Relaxed structures from a DFT study of As on Si's site in Si2CN4 (Aea2)

They can include metastable forms and reference structures, such as a clean host or a free molecule. Learned potentials proposed many of the starting structures, and made any amorphous part.

A periodic cell (AsC24N96Si47, charge -1), relaxed in r2SCAN:
168
Lattice="0 -13.9259 0 0 0 -14.5487 10.9346 -6.963 -7.2743" pbc="T T T"
N 10.795 -8.148 -21.566
N 10.253 -17.162 -21.081
C 10.874 -7.241 -20.702
Si 7.655 -18.112 -19.404
Si 10.422 -16.811 -19.417
Si 8.735 -9.806 -19.422
N 10.731 -15.159 -19.16
C 10.92 -13.97 -19.169
C 8.134 -7.004 -19.157
N 8.341 -8.192 -19.139
N 7.865 -5.831 -19.105
N 8.902 -17.178 -18.658
N 7.515 -10.77 -18.66
N 10.247 -10.171 -18.667
Si 8.737 -16.768 -16.999
Si 7.674 -11.118 -16.986
Si 4.943 -9.773 -16.977
Si 10.404 -9.776 -17.002
Si 5.988 -4.129 -16.983
N 8.355 -15.136 -16.765
C 8.2 -13.941 -16.77
N 8.042 -12.746 -16.717
N 10.774 -8.152 -16.747
N 5.301 -8.143 -16.703
C 5.45 -6.947 -16.738
N 5.593 -5.75 -16.708
N 7.506 -17.711 -16.233
N 10.248 -17.102 -16.233
N 6.164 -10.744 -16.236
N 3.44 -10.166 -16.238
N 8.893 -10.146 -16.241
N 4.776 -3.156 -16.231
Si 7.664 -18.061 -14.559
Si 4.918 -16.744 -14.551
Si 10.398 -16.733 -14.564
As 0.437 -11.534 -14.601
Si 5.99 -11.1 -14.56
Si 3.213 -9.847 -14.557
Si 8.728 -9.774 -14.57
Si 2.189 -4.179 -14.565
C 2.691 -7.019 -14.35
N 5.268 -15.115 -14.27
N 10.752 -15.1 -14.303
C 5.45 -13.923 -14.317
C 10.919 -13.907 -14.324
N 5.635 -12.732 -14.305
N 2.794 -8.221 -14.299
N 8.349 -8.149 -14.314
C 8.191 -6.954 -14.331
N 2.59 -5.815 -14.348
N 8.031 -5.761 -14.287
N 6.152 -17.698 -13.809
N 8.884 -17.094 -13.813
N 2.062 -10.888 -13.799
N 7.507 -10.733 -13.812
N 4.762 -10.141 -13.818
N 10.241 -10.12 -13.809
N 0.672 -3.846 -13.821
N 3.412 -3.214 -13.806
N 0.026 -13.253 -12.706
Si 8.724 -16.724 -12.14
Si 2.218 -11.17 -12.108
Si 7.668 -11.084 -12.133
Si 4.922 -9.774 -12.144
Si 10.393 -9.75 -12.132
Si 0.523 -4.188 -12.146
Si 5.993 -4.131 -12.133
Si 3.244 -2.825 -12.138
C 10.909 -20.848 -11.904
N 2.859 -15.128 -11.891
N 8.31 -15.105 -11.899
C 8.179 -13.907 -11.912
N 8.043 -12.711 -11.87
N 5.31 -8.146 -11.901
N 10.747 -8.116 -11.888
C 5.465 -6.952 -11.914
N 5.621 -5.756 -11.868
C 2.787 -13.925 -11.825
N 0.167 -5.813 -11.838
N 2.765 -12.724 -11.687
N 7.51 -17.697 -11.386
N 10.245 -17.049 -11.398
N 6.152 -10.732 -11.39
N 3.414 -10.115 -11.395
N 8.885 -10.122 -11.381
N 2.037 -3.807 -11.387
N 4.77 -3.168 -11.387
N 0.73 -10.732 -11.349
Si 7.667 -18.062 -9.709
Si 4.926 -16.732 -9.713
Si 10.397 -16.698 -9.71
Si 0.542 -11.113 -9.696
Si 6.002 -11.096 -9.715
Si 3.263 -9.775 -9.718
Si 8.73 -9.768 -9.696
Si 2.196 -4.142 -9.709
N 5.285 -15.105 -9.452
N 10.631 -15.043 -9.471
C 0.004 -13.92 -9.475
C 5.456 -13.912 -9.48
C 10.864 -13.864 -9.483
N 8.276 -8.159 -9.466
C 2.735 -6.955 -9.456
C 8.156 -6.961 -9.479
N 0.171 -12.73 -9.377
N 5.629 -12.721 -9.446
N 2.897 -8.149 -9.43
N 2.577 -5.761 -9.413
N 8.012 -5.764 -9.446
N 6.149 -17.692 -8.963
N 8.896 -17.123 -8.955
N 7.519 -10.76 -8.963
N 4.785 -10.128 -8.969
N 10.247 -10.088 -8.953
N 0.685 -3.773 -8.958
N 3.413 -3.168 -8.96
N 2.057 -10.741 -8.948
Si 8.75 -16.784 -7.271
Si 2.207 -11.089 -7.276
Si 7.676 -11.134 -7.288
Si 4.949 -9.777 -7.294
Si 10.416 -9.734 -7.26
Si 0.525 -4.125 -7.283
Si 5.991 -4.137 -7.289
Si 3.26 -2.804 -7.286
C 5.456 -6.956 -7.063
N 8.365 -15.158 -6.999
N 2.887 -15.104 -7.02
C 8.189 -13.966 -7.046
C 2.732 -13.908 -7.038
N 8.002 -12.774 -7.035
N 2.578 -12.714 -6.991
N 5.328 -8.154 -7.02
N 5.575 -5.757 -7.048
N 0.147 -5.75 -7.01
N 7.508 -17.743 -6.533
N 6.155 -10.756 -6.542
N 0.69 -10.72 -6.536
N 8.89 -10.185 -6.536
N 3.433 -10.118 -6.541
N 2.041 -3.769 -6.532
N 4.776 -3.163 -6.537
Si 4.932 -16.73 -4.861
Si 0.528 -11.068 -4.858
Si 5.998 -11.096 -4.862
Si 3.279 -9.757 -4.868
Si 2.193 -4.117 -4.853
N 5.292 -15.101 -4.607
C 5.443 -13.906 -4.625
N 0.13 -12.69 -4.593
N 5.589 -12.711 -4.58
N 2.895 -8.133 -4.6
C 2.724 -6.94 -4.624
N 2.549 -5.748 -4.589
N 6.15 -17.683 -4.106
N 2.066 -10.74 -4.143
N 4.794 -10.107 -4.114
N 0.685 -3.739 -4.105
N 3.419 -3.16 -4.107
Si 2.191 -11.07 -2.46
Si 0.519 -4.094 -2.425
Si 3.259 -2.794 -2.428
N 2.909 -15.088 -2.189
C 2.683 -13.904 -2.197
N 2.467 -12.718 -2.158
N 0.14 -5.715 -2.167
N 0.729 -10.614 -1.736
N 2.045 -3.768 -1.686

A periodic cell (AsC12N48Si23, charge -3), relaxed in r2SCAN:
84
Lattice="10.9346 0 0 5.4673 -6.963 -7.2743 5.4673 6.963 -7.2743" pbc="T T T"
C 16.296 0.104 -14.35
C 19.125 0.001 -11.912
N 18.79 1.16 -11.929
N 19.443 -1.156 -11.833
N 13.412 -1.116 -11.831
C 13.507 0.086 -11.731
N 15.605 -2.75 -11.532
N 13.579 1.28 -11.542
N 16.797 -4.129 -9.924
Si 15.795 -2.806 -9.807
Si 7.555 -4.316 -9.66
Si 13.132 -4.069 -9.674
Si 10.336 -2.819 -9.687
Si 16.912 2.756 -9.722
Si 11.467 2.861 -9.66
Si 8.699 4.05 -9.678
Si 14.223 4.205 -9.624
N 16.508 1.119 -9.527
N 10.617 -1.154 -9.424
C 16.465 -0.087 -9.429
C 10.9 0.019 -9.447
N 11.174 1.197 -9.418
N 16.428 -1.287 -9.276
N 14.316 -3.07 -8.954
N 11.606 -3.718 -8.933
N 8.839 -3.242 -8.927
N 7.489 3.046 -8.94
N 12.955 3.284 -8.886
N 10.206 3.746 -8.886
N 15.725 3.718 -8.926
As 6.519 -4.919 -7.431
Si 8.755 -2.86 -7.251
Si 7.663 2.752 -7.255
Si 15.918 4.065 -7.253
Si 11.483 -4.053 -7.247
Si 14.229 -2.663 -7.25
N 13.48 -1.1 -7.217
Si 13.062 2.935 -7.177
Si 10.351 4.199 -7.216
N 7.327 -6.678 -7.111
C 13.474 0.1 -7.101
N 10.62 5.883 -7.127
N 11.038 -5.67 -6.982
N 8.289 -1.237 -6.996
C 8.233 -0.036 -7.01
N 8.186 1.172 -6.965
N 13.449 1.303 -6.954
C 6.454 6.408 -7.049
N 5.521 5.626 -6.935
N 8.767 3.876 -6.559
N 13.01 -3.73 -6.532
N 10.314 -3.029 -6.504
N 15.666 -2.737 -6.471
N 6.127 2.997 -6.505
N 14.381 3.866 -6.543
N 7.71 -3.881 -6.4
N 11.591 3.352 -6.407
Si 13.127 -4.135 -4.872
Si 14.258 4.152 -4.852
Si 8.595 4.303 -4.894
Si 4.899 -2.768 -4.849
Si 10.425 -2.686 -4.81
N 10.857 1.329 -4.821
Si 6.017 2.757 -4.799
Si 7.695 -4.083 -4.736
C 10.84 0.139 -4.665
Si 11.422 2.985 -4.557
N 10.814 -1.075 -4.495
N 5.714 1.147 -4.451
C 5.444 -0.026 -4.352
N 5.191 -1.191 -4.176
N 13.113 3.168 -4.169
N 6.152 -3.73 -4.057
N 11.615 -3.736 -4.097
N 7.531 3.182 -4.096
N 4.836 3.79 -4.095
N 3.44 -3.314 -4.048
N 8.901 -3.049 -4.038
N 2.777 1.056 -2.622
C 2.766 -0.127 -2.411
N 2.749 -1.327 -2.21
C 8.249 0.07 -2.09
N 7.995 1.248 -2.099
N 8.499 -1.112 -2.018

A periodic cell (AsC12N48Si23, charge -3), relaxed in r2SCAN:
84
Lattice="10.9346 0 0 5.4673 -6.963 -7.2743 5.4673 6.963 -7.2743" pbc="T T T"
C 16.474 0.032 -14.279
N 13.798 -1.168 -11.93
N 19.346 -1.186 -11.866
C 13.68 0.021 -11.754
C 19.16 0.009 -11.838
N 18.929 1.186 -11.681
N 13.546 1.2 -11.538
Si 13.222 -4.192 -9.729
Si 7.704 -3.988 -9.694
Si 10.536 -2.783 -9.72
Si 15.933 -2.737 -9.723
Si 16.991 2.845 -9.691
Si 11.504 2.887 -9.653
Si 14.225 4.076 -9.709
Si 8.784 4.241 -9.667
N 15.819 -1.014 -9.588
N 10.974 -1.152 -9.485
C 10.994 0.056 -9.508
C 16.285 0.09 -9.501
N 11.002 1.264 -9.468
N 16.734 1.209 -9.36
N 17.282 -3.346 -9.091
N 11.73 -3.772 -8.952
N 14.462 -3.308 -8.955
N 9.046 -3.13 -8.981
N 15.746 3.767 -8.954
N 13.036 3.099 -8.901
N 7.562 3.264 -8.942
N 10.298 3.865 -8.899
Si 11.543 -4.098 -7.266
Si 14.368 -2.978 -7.268
Si 8.806 -2.804 -7.309
Si 7.738 2.865 -7.286
Si 15.922 4.172 -7.278
Si 13.193 2.727 -7.235
Si 10.483 4.175 -7.228
N 14.686 -6.28 -7.05
N 14.003 -1.293 -7.067
N 8.454 -1.145 -7.077
C 13.754 -0.115 -7.053
C 8.302 0.047 -7.086
N 11.09 -5.728 -7.028
N 13.495 1.072 -6.987
N 8.165 1.249 -7.033
N 5.333 5.767 -6.954
C 15.418 6.712 -7.028
N 10.908 5.792 -6.923
As 6.078 -4.852 -6.776
N 7.717 -3.796 -6.512
N 13.045 -3.798 -6.489
N 10.356 -3.084 -6.54
N 11.669 3.141 -6.51
N 6.223 3.181 -6.549
N 14.419 3.709 -6.526
N 8.942 3.843 -6.536
N 4.865 -3.318 -6.428
Si 7.601 -4.211 -4.881
Si 6.07 2.855 -4.874
Si 14.283 4.149 -4.873
Si 8.778 4.193 -4.865
Si 13.194 -4.145 -4.811
Si 4.974 -2.808 -4.825
Si 10.413 -2.816 -4.836
Si 11.534 2.847 -4.806
N 5.21 -1.124 -4.677
C 5.445 0.054 -4.663
C 10.942 0.026 -4.553
N 5.655 1.242 -4.602
N 10.751 -1.167 -4.534
N 11.123 1.219 -4.518
N 13.107 3.134 -4.162
N 10.298 3.861 -4.151
N 11.666 -3.757 -4.093
N 8.925 -3.232 -4.098
N 7.581 3.199 -4.12
N 4.881 3.841 -4.122
N 6.248 -3.557 -3.964
N 3.461 -3.159 -4.045
N 7.94 1.095 -2.429
C 8.155 -0.081 -2.29
N 8.317 -1.27 -2.161
N 2.984 -1.085 -2.166
C 2.769 0.113 -2.177
N 2.562 1.295 -2.14

A periodic cell (AsC12N48Si23, charge -3), relaxed in r2SCAN:
84
Lattice="10.9346 0 0 5.4673 -6.963 -7.2743 5.4673 6.963 -7.2743" pbc="T T T"
C 16.366 0.055 -14.282
N 12.855 0.033 -14.175
C 19.099 0.001 -11.919
N 18.919 1.192 -11.927
N 19.26 -1.191 -11.845
N 13.901 -1.147 -11.637
C 13.608 0.032 -11.623
N 13.355 1.201 -11.453
Si 7.7 -4.146 -9.761
Si 13.138 -4.137 -9.679
Si 15.942 -2.927 -9.67
Si 10.406 -2.742 -9.71
Si 16.887 2.775 -9.695
Si 14.145 4.096 -9.722
Si 8.643 4.177 -9.65
Si 11.394 2.951 -9.641
N 10.789 -1.098 -9.479
C 10.862 0.11 -9.502
N 10.916 1.316 -9.467
N 16.21 -1.246 -9.371
C 16.399 -0.063 -9.44
N 16.596 1.135 -9.446
N 17.146 -3.891 -9.173
N 8.898 -3.119 -8.994
N 15.655 3.717 -8.96
N 11.626 -3.705 -8.948
N 14.391 -3.248 -8.929
N 7.456 3.171 -8.912
N 12.921 3.192 -8.894
N 10.164 3.883 -8.869
Si 11.434 -4.072 -7.277
Si 8.648 -2.855 -7.309
Si 14.255 -2.851 -7.261
Si 15.859 4.155 -7.292
Si 7.653 2.827 -7.236
Si 13.098 2.824 -7.237
Si 10.355 4.202 -7.199
N 11.054 -5.715 -7.055
N 13.791 -1.2 -7.134
C 13.63 -0.009 -7.079
N 8.282 -1.194 -7.044
C 8.194 0.006 -7.04
N 8.123 1.217 -6.976
N 13.458 1.187 -6.979
N 5.273 5.755 -7.013
C 6.397 6.339 -6.97
N 10.782 5.818 -6.908
As 5.885 -4.867 -6.67
N 14.338 3.803 -6.551
N 7.548 -3.858 -6.523
N 12.948 -3.748 -6.515
N 10.207 -3.12 -6.542
N 6.119 3.115 -6.52
N 11.572 3.187 -6.505
N 8.824 3.862 -6.48
N 15.681 -3.144 -6.41
Si 7.44 -4.229 -4.864
Si 14.217 4.16 -4.885
Si 13.09 -4.126 -4.844
Si 10.298 -2.848 -4.84
Si 4.839 -2.737 -4.786
Si 11.47 2.822 -4.809
Si 6.008 2.855 -4.829
Si 8.729 4.221 -4.789
C 10.886 -0.018 -4.603
N 11.09 1.171 -4.613
N 10.676 -1.208 -4.55
N 4.944 -1.051 -4.527
C 5.322 0.09 -4.533
N 5.686 1.239 -4.478
N 13.054 3.129 -4.205
N 11.561 -3.805 -4.102
N 8.808 -3.244 -4.107
N 7.517 3.21 -4.078
N 10.246 3.81 -4.116
N 4.804 3.857 -4.116
N 3.352 -3.213 -4.024
N 6.142 -3.46 -3.94
N 2.873 1.225 -2.371
C 2.786 0.028 -2.294
N 2.72 -1.18 -2.229
N 8.337 -1.213 -2.197
C 8.145 -0.023 -2.203
N 7.922 1.164 -2.168

A periodic cell (AsC24N96Si47, charge -2, atomic moments summing to 0.6 μB), relaxed in r2SCAN:
168
Lattice="0 -13.9259 0 0 0 -14.5487 10.9346 -6.963 -7.2743" pbc="T T T"
N 10.829 -8.157 -21.579
N 10.206 -17.229 -21.111
C 10.797 -7.325 -20.624
N 10.776 -20.38 -19.811
Si 10.439 -16.865 -19.468
Si 7.648 -18.135 -19.421
Si 8.725 -9.825 -19.406
N 10.702 -15.184 -19.242
C 10.912 -14 -19.21
C 8.082 -7.038 -19.161
N 8.266 -8.23 -19.111
N 7.801 -5.866 -19.138
N 8.914 -17.228 -18.671
N 10.243 -10.189 -18.665
N 7.525 -10.821 -18.648
Si 8.749 -16.799 -17.02
Si 7.675 -11.139 -16.967
Si 4.932 -9.785 -16.959
Si 10.405 -9.783 -17.005
Si 5.98 -4.136 -16.986
N 8.377 -15.155 -16.814
C 8.207 -13.962 -16.774
N 10.752 -8.156 -16.75
N 8.035 -12.77 -16.676
N 5.334 -8.153 -16.728
C 5.458 -6.956 -16.745
N 5.581 -5.754 -16.704
N 7.504 -17.72 -16.243
N 10.252 -17.132 -16.237
N 6.168 -10.748 -16.22
N 8.899 -10.162 -16.234
N 3.427 -10.139 -16.218
N 4.773 -3.151 -16.237
Si 7.647 -18.056 -14.566
Si 4.91 -16.704 -14.562
Si 10.394 -16.748 -14.572
Si 8.747 -9.773 -14.565
Si 2.204 -4.151 -14.555
Si 6.017 -11.066 -14.532
Si 3.258 -9.815 -14.513
N 2.941 -8.139 -14.354
C 2.791 -6.95 -14.355
N 5.294 -15.08 -14.303
N 10.744 -15.107 -14.33
C 5.46 -13.884 -14.308
C 10.907 -13.913 -14.338
N 5.64 -12.694 -14.254
N 8.363 -8.143 -14.328
C 8.183 -6.951 -14.332
N 8 -5.76 -14.275
N 2.668 -5.744 -14.301
N 6.136 -17.674 -13.821
N 8.873 -17.095 -13.829
N 2.169 -10.778 -13.757
N 7.552 -10.744 -13.799
N 10.26 -10.108 -13.804
N 4.857 -10.045 -13.81
N 0.674 -3.866 -13.818
N 3.397 -3.133 -13.814
Si 8.71 -16.712 -12.159
Si 2.252 -11.101 -12.152
Si 7.691 -11.07 -12.116
Si 4.947 -9.741 -12.122
Si 10.413 -9.741 -12.126
Si 0.524 -4.215 -12.144
Si 5.969 -4.1 -12.145
Si 3.221 -2.774 -12.138
C 10.924 -20.842 -11.895
N 8.3 -15.089 -11.931
C 8.187 -13.89 -11.907
N 10.794 -8.116 -11.877
C 5.461 -6.918 -11.878
N 5.583 -5.717 -11.87
N 2.823 -15.102 -11.831
C 2.75 -13.891 -11.805
N 8.07 -12.692 -11.826
N 5.34 -8.114 -11.819
N 0.175 -5.842 -11.839
N 2.72 -12.694 -11.692
N 7.489 -17.673 -11.404
N 10.22 -17.033 -11.41
N 0.748 -10.731 -11.352
N 6.179 -10.708 -11.372
N 8.904 -10.099 -11.372
N 2.039 -3.806 -11.395
N 4.754 -3.129 -11.398
N 3.461 -10.103 -11.341
Si 7.64 -18.046 -9.728
Si 4.91 -16.716 -9.72
Si 10.368 -16.719 -9.71
Si 0.566 -11.122 -9.709
Si 6.016 -11.083 -9.703
Si 3.288 -9.769 -9.685
Si 8.743 -9.756 -9.684
Si 2.193 -4.139 -9.717
N 10.71 -15.079 -9.458
C 0.017 -13.928 -9.479
C 5.458 -13.902 -9.473
C 10.905 -13.892 -9.475
N 5.641 -12.713 -9.454
C 8.161 -6.947 -9.489
N 7.985 -5.755 -9.497
N 5.28 -15.095 -9.427
N 0.216 -12.744 -9.362
N 2.917 -8.14 -9.375
N 8.311 -8.143 -9.443
C 2.745 -6.949 -9.43
N 2.575 -5.755 -9.411
N 6.12 -17.694 -8.979
N 8.831 -17.063 -8.986
N 0.685 -3.779 -8.956
N 3.4 -3.155 -8.965
N 2.065 -10.73 -8.93
N 7.532 -10.75 -8.949
N 4.804 -10.13 -8.929
N 10.252 -10.111 -8.945
Si 8.72 -16.799 -7.279
Si 2.202 -11.088 -7.261
Si 7.684 -11.139 -7.277
Si 4.953 -9.79 -7.255
Si 10.43 -9.741 -7.252
Si 5.963 -4.15 -7.308
Si 0.524 -4.133 -7.283
Si 3.246 -2.808 -7.288
C 5.436 -6.969 -7.051
N 5.528 -5.768 -7.087
N 8.344 -15.168 -6.978
N 2.864 -15.112 -7.012
C 8.18 -13.976 -7.04
C 2.714 -13.914 -7.028
N 8.004 -12.781 -7.042
N 2.563 -12.72 -6.978
N 5.331 -8.168 -6.959
N 0.128 -5.754 -7.013
N 7.47 -17.762 -6.549
N 6.165 -10.771 -6.519
N 0.688 -10.713 -6.517
N 8.899 -10.195 -6.522
N 3.435 -10.142 -6.511
N 2.041 -3.787 -6.534
N 4.761 -3.17 -6.543
Si 4.927 -16.75 -4.865
Si 2.19 -4.138 -4.854
Si 0.523 -11.053 -4.831
Si 6.001 -11.12 -4.841
Si 3.276 -9.784 -4.835
N 5.289 -15.122 -4.618
C 5.439 -13.928 -4.625
N 0.117 -12.682 -4.594
N 5.581 -12.733 -4.572
N 2.918 -8.148 -4.586
C 2.732 -6.958 -4.617
N 2.545 -5.768 -4.595
N 6.148 -17.693 -4.11
N 2.05 -10.73 -4.093
N 4.796 -10.137 -4.095
N 0.685 -3.756 -4.104
N 3.416 -3.182 -4.113
Si 2.162 -11.074 -2.385
Si 0.525 -4.112 -2.42
Si 3.255 -2.795 -2.437
N 2.915 -15.095 -2.207
C 2.708 -13.905 -2.199
N 2.515 -12.719 -2.153
N 0.159 -5.738 -2.168
N 0.62 -10.753 -1.766
N 2.046 -3.767 -1.685
As 0.059 -11.781 -0.204

A periodic cell (AsC12N48Si23, charge -2, atomic moments summing to 0.5 μB), relaxed in r2SCAN:
84
Lattice="10.9346 0 0 5.4673 -6.963 -7.2743 5.4673 6.963 -7.2743" pbc="T T T"
C 20.924 -0.212 -14.317
C 16.455 0.027 -14.286
N 19.323 -1.202 -11.891
N 13.867 -1.141 -11.855
C 19.138 -0.011 -11.848
C 13.697 0.051 -11.807
N 13.523 1.239 -11.693
N 18.916 1.168 -11.7
Si 13.177 -4.176 -9.72
Si 7.704 -4.094 -9.698
Si 10.47 -2.805 -9.694
Si 15.939 -2.848 -9.679
Si 16.981 2.816 -9.675
Si 11.508 2.852 -9.665
Si 14.249 4.123 -9.657
Si 8.779 4.174 -9.673
N 10.885 -1.174 -9.458
C 10.968 0.029 -9.487
N 11.042 1.234 -9.456
N 16.1 -1.158 -9.426
C 16.381 0.01 -9.433
N 16.646 1.191 -9.379
N 17.177 -3.721 -9.063
N 11.682 -3.778 -8.934
N 14.414 -3.283 -8.944
N 8.964 -3.145 -8.949
N 13.039 3.119 -8.917
N 7.565 3.198 -8.932
N 10.3 3.829 -8.914
N 15.764 3.771 -8.924
Si 14.305 -2.938 -7.262
Si 8.769 -2.806 -7.269
Si 7.728 2.853 -7.259
Si 11.51 -4.112 -7.25
Si 13.173 2.743 -7.242
Si 10.468 4.17 -7.239
Si 15.917 4.171 -7.249
N 14.83 -6.164 -7.126
N 8.428 -1.15 -7.052
N 11.067 -5.733 -6.996
N 13.937 -1.275 -7.048
C 13.708 -0.093 -7.046
C 8.282 0.043 -7.04
N 13.467 1.094 -6.99
N 8.149 1.242 -6.966
N 10.897 5.786 -6.969
As 5.987 -4.764 -6.922
N 5.299 5.763 -6.908
N 7.641 -3.76 -6.461
N 13.017 -3.798 -6.484
N 15.773 -3.271 -6.465
N 10.321 -3.103 -6.515
N 6.213 3.186 -6.528
N 11.658 3.156 -6.506
N 14.408 3.695 -6.524
N 8.932 3.849 -6.523
Si 6.053 2.846 -4.858
Si 14.262 4.135 -4.872
Si 13.181 -4.167 -4.813
Si 7.713 -4.1 -4.819
Si 4.972 -2.819 -4.837
Si 10.452 -2.794 -4.822
Si 11.518 2.85 -4.808
Si 8.778 4.203 -4.844
C 5.465 0.03 -4.652
N 5.249 -1.155 -4.637
C 10.972 0.029 -4.57
N 5.664 1.22 -4.618
N 10.832 -1.169 -4.537
N 11.105 1.226 -4.547
N 11.666 -3.77 -4.075
N 3.47 -3.198 -4.057
N 8.954 -3.159 -4.056
N 13.078 3.147 -4.139
N 7.558 3.226 -4.107
N 4.84 3.804 -4.096
N 10.288 3.846 -4.119
N 6.232 -3.663 -4.022
N 7.904 1.112 -2.42
C 8.145 -0.054 -2.258
N 2.943 -1.164 -2.162
C 2.816 0.04 -2.188
N 2.702 1.237 -2.163
N 8.337 -1.236 -2.097

A periodic cell (AsC12N48Si23, charge -2, atomic moments summing to 0.5 μB), relaxed in r2SCAN:
84
Lattice="10.9346 0 0 5.4673 -6.963 -7.2743 5.4673 6.963 -7.2743" pbc="T T T"
C 16.461 -0.012 -14.301
C 13.715 0.079 -11.95
N 13.517 1.266 -12.012
N 19.252 -1.238 -11.896
C 19.152 -0.036 -11.873
N 13.917 -1.108 -11.827
N 19.034 1.163 -11.774
Si 13.141 -4.184 -9.738
Si 15.904 -2.861 -9.659
Si 10.437 -2.828 -9.704
Si 11.493 2.825 -9.708
Si 16.991 2.811 -9.667
Si 14.239 4.118 -9.662
Si 8.771 4.251 -9.688
Si 7.73 -4.221 -9.648
N 10.906 -1.21 -9.502
C 10.992 -0.008 -9.519
N 11.084 1.194 -9.486
N 16.205 -1.209 -9.362
C 16.421 -0.022 -9.408
N 16.629 1.169 -9.396
N 17.121 -3.826 -8.952
N 14.378 -3.279 -8.952
N 8.922 -3.122 -8.952
N 11.651 -3.802 -8.941
N 13.021 3.113 -8.941
N 7.573 3.194 -8.949
N 10.295 3.786 -8.94
N 15.751 3.764 -8.925
N 15.188 -5.982 -7.569
Si 11.492 -4.158 -7.258
Si 14.246 -2.935 -7.268
Si 8.822 -2.71 -7.28
Si 13.145 2.737 -7.259
Si 7.711 2.906 -7.265
Si 10.458 4.154 -7.272
C 15.591 6.855 -7.271
As 6.05 -4.577 -7.23
Si 15.871 4.179 -7.248
N 13.857 -1.287 -7.051
N 8.709 -1.019 -7.145
C 13.656 -0.1 -7.059
C 8.366 0.13 -7.058
N 11.053 -5.771 -6.999
N 13.442 1.09 -7.026
N 10.952 5.746 -6.98
N 8.05 1.286 -6.918
N 5.181 5.784 -6.895
N 13.007 -3.85 -6.501
N 7.589 -3.487 -6.462
N 15.742 -3.257 -6.525
N 10.331 -3.135 -6.514
N 11.635 3.13 -6.509
N 6.198 3.252 -6.529
N 14.373 3.673 -6.507
N 8.938 3.858 -6.509
Si 7.73 -4.026 -4.88
Si 4.975 -2.82 -4.885
Si 6.03 2.852 -4.875
Si 13.2 -4.172 -4.817
Si 10.479 -2.821 -4.826
Si 11.486 2.811 -4.816
Si 14.204 4.093 -4.847
Si 8.773 4.217 -4.835
N 5.355 -1.176 -4.693
C 5.492 0.022 -4.701
N 5.652 1.219 -4.683
C 10.966 0 -4.566
N 11.025 1.203 -4.554
N 10.88 -1.203 -4.532
N 11.672 -3.818 -4.078
N 6.213 -3.737 -4.093
N 3.471 -3.17 -4.095
N 8.97 -3.167 -4.056
N 13.009 3.129 -4.075
N 7.529 3.253 -4.111
N 4.794 3.772 -4.099
N 10.283 3.821 -4.085
C 2.858 0.042 -2.465
N 7.842 1.098 -2.477
C 8.113 -0.06 -2.296
N 8.334 -1.235 -2.112
N 2.982 -1.148 -2.015
N 2.61 1.183 -1.938

A periodic cell (AsC12N48Si23, charge +1), relaxed in HSE06:
84
Lattice="10.9346 0 0 5.4673 -6.963 -7.2743 5.4673 6.963 -7.2743" pbc="T T T"
C 10.914 -0.005 -14.302
C 16.401 0 -14.319
N 13.824 -1.201 -11.87
N 19.278 -1.185 -11.865
C 13.677 -0.013 -11.88
C 19.13 0.005 -11.894
N 18.983 1.194 -11.874
N 13.527 1.177 -11.842
Si 7.709 -4.181 -9.719
Si 13.144 -4.151 -9.701
Si 10.412 -2.811 -9.696
Si 15.856 -2.801 -9.724
Si 11.463 2.811 -9.695
Si 16.936 2.799 -9.717
Si 8.727 4.129 -9.7
Si 14.202 4.152 -9.705
C 10.934 -0.002 -9.452
C 16.432 -0.022 -9.469
N 16.561 1.166 -9.475
N 10.765 -1.189 -9.406
N 16.31 -1.218 -9.407
N 11.101 1.184 -9.445
N 11.629 -3.788 -8.956
N 17.079 -3.832 -8.978
N 8.888 -3.188 -8.954
N 7.51 3.161 -8.955
N 12.978 3.192 -8.96
N 10.243 3.78 -8.956
N 15.712 3.754 -8.964
N 14.366 -3.17 -8.946
As 5.979 -4.176 -7.253
Si 11.468 -4.154 -7.281
Si 8.758 -2.799 -7.289
Si 14.158 -2.775 -7.287
Si 7.677 2.809 -7.278
Si 13.146 2.845 -7.284
Si 10.409 4.147 -7.281
Si 15.876 4.118 -7.301
N 16.285 5.789 -7.174
N 11.097 -5.774 -7.009
N 8.293 -1.21 -7.008
N 13.817 -1.159 -7.006
C 8.166 -0.015 -7.038
C 13.678 0.033 -7.041
N 8.025 1.173 -7.017
N 13.54 1.221 -7.023
N 10.765 5.777 -7.03
N 5.495 -5.775 -6.75
N 7.549 -3.822 -6.522
N 12.983 -3.776 -6.53
N 10.25 -3.18 -6.529
N 15.705 -3.113 -6.52
N 6.167 3.198 -6.526
N 11.636 3.193 -6.526
N 8.898 3.771 -6.53
N 14.366 3.818 -6.531
Si 13.142 -4.145 -4.855
Si 10.409 -2.811 -4.854
Si 5.994 2.832 -4.851
Si 11.47 2.812 -4.858
Si 8.729 4.133 -4.858
Si 7.685 -4.169 -4.814
Si 4.946 -2.788 -4.809
Si 14.203 4.16 -4.848
N 5.327 -1.173 -4.561
N 10.781 -1.186 -4.61
C 5.464 0.019 -4.605
C 10.938 0.002 -4.627
N 5.598 1.208 -4.6
N 11.096 1.19 -4.592
N 6.16 -3.788 -4.105
N 11.627 -3.784 -4.111
N 3.428 -3.176 -4.105
N 8.891 -3.174 -4.107
N 7.511 3.172 -4.101
N 12.989 3.167 -4.102
N 4.785 3.807 -4.099
N 10.249 3.782 -4.11
N 2.879 -1.203 -2.181
N 8.381 -1.182 -2.168
C 2.722 -0.02 -2.171
C 8.223 0.005 -2.19
N 8.076 1.196 -2.156
N 2.551 1.169 -2.097
